Relaxed structures: Cs2LiLuCl6

In Cs2LiLuCl6, one Lu atom in 4 was replaced by Sb, Ce or Bi. All runs used one cell of 40 atoms, in which the atoms and the lattice relaxed.

Sb substituting for Lu in Cs2LiLuCl6 (Fm-3m), 1 in 4, relaxed in PBE (VASP):
{"group": "Pm-3m", "cell": {"a": 10.575}, "sites": [["Cl", "6e", 0, 0, 0.2525], ["Cl", "6f", 0.2469, 0.5, 0.5], ["Cl", "12h", 0, 0.2535, 0.5], ["Cs", "8g", 0.2504, 0.2504, 0.2504], ["Li", "1b", 0.5, 0.5, 0.5], ["Li", "3d", 0, 0, 0.5], ["Lu", "3c", 0, 0.5, 0.5], ["Sb", "1a", 0, 0, 0]]}

Ce substituting for Lu in Cs2LiLuCl6 (Fm-3m), 1 in 4, spin-polarized, relaxed in PBE (VASP):
{"group": "Pm-3m", "cell": {"a": 10.614}, "sites": [["Ce", "1a", 0, 0, 0], ["Cl", "6e", 0, 0, 0.2591], ["Cl", "6f", 0.2468, 0.5, 0.5], ["Cl", "12h", 0, 0.2549, 0.5], ["Cs", "8g", 0.2524, 0.2524, 0.2524], ["Li", "1b", 0.5, 0.5, 0.5], ["Li", "3d", 0, 0, 0.5], ["Lu", "3c", 0, 0.5, 0.5]]}

Bi substituting for Lu in Cs2LiLuCl6 (Fm-3m), 1 in 4, relaxed in PBE (VASP):
{"group": "Pm-3m", "cell": {"a": 10.599}, "sites": [["Bi", "1a", 0, 0, 0], ["Cl", "6e", 0, 0, 0.257], ["Cl", "6f", 0.2467, 0.5, 0.5], ["Cl", "12h", 0, 0.2542, 0.5], ["Cs", "8g", 0.2513, 0.2513, 0.2513], ["Li", "1b", 0.5, 0.5, 0.5], ["Li", "3d", 0, 0, 0.5], ["Lu", "3c", 0, 0.5, 0.5]]}
